Computed properties of ZnCdSi2O6 (Cm)

ZnCdSi2O6 was derived from ZnSnO3 (Cm; itself made from Ga2O3 by substitution) by replacing Sn by Si, then replacing 50% of the Zn by Cd in an ordered pattern.

The geometry is from PBEsol (Quantum ESPRESSO, 45 Ry cutoff) under symmetry constraints. Single-point runs followed with the hybrid HSE06@PBE (GPAW) and mBJ (VASP). Values from the machine-learned potential MACE-MPA-0 follow a separate relaxation.

Computing times, on virtual CPUs of a shared server
Method | k-points | One run
PBEsol (Quantum ESPRESSO) | 10×5×10 | 2.7 min on 6 CPUs
mBJ (VASP) | 10×5×10 | not given
HSE06@PBE (GPAW) | 6×3×6 | not given
MACE-MPA-0 | n/a | under 1 s on 1 CPU
One run is the wall time to compute the 10-atom cell from scratch, at fixed geometry with those k-points, plus any analysis of its bands, orbitals and charges, which differs between methods.

The crystal is monoclinic (Cm). Its primitive cell in POSCAR format:
ZnCdSi2O6
1.0
0 2.8313 0
-1.1206 0 5.8604
5.7578 -1.4157 0.1384
O Cd Zn Si
6 1 1 2
Direct
0.4937 0.2824 0.9874
0.5581 0.8231 0.1162
0.1459 0.542 0.2919
0.7977 0.3888 0.5953
0.7665 0.8758 0.533
0.1533 0.1433 0.3067
0.3926 0.6172 0.7852
0.8925 0.1433 0.7849
0.6457 0.338 0.2914
0.1541 0.8462 0.3081

Zn has 4 O at 1.93 to 1.97 Å; Cd has 3 O at 2.09 to 2.14 Å; Si has 6 O at 1.73 to 1.91 Å.

At 0 K, MACE-MPA-0 finds no imaginary vibration in a supercell of 20 atoms. Its PBEsol energy of mixing from ZnSiO3 and CdSiO3 in the C2/m structure is +4 meV/atom.

Band gap (eV): PBEsol gives 1.44, HSE06@PBE gives 3.16, mBJ gives 2.97
Formation energy (eV/atom): PBEsol gives −2.051, MACE-MPA-0 gives −2.077
Volume per atom (Å³): PBEsol gives 9.60, MACE-MPA-0 gives 10.02
Bulk modulus (GPa): MACE-MPA-0 gives 171
Harmonic-mean electron mass (m_e): PBEsol gives 0.309, mBJ gives 0.411

In PBEsol the gap is direct; the valence edge is mainly O p.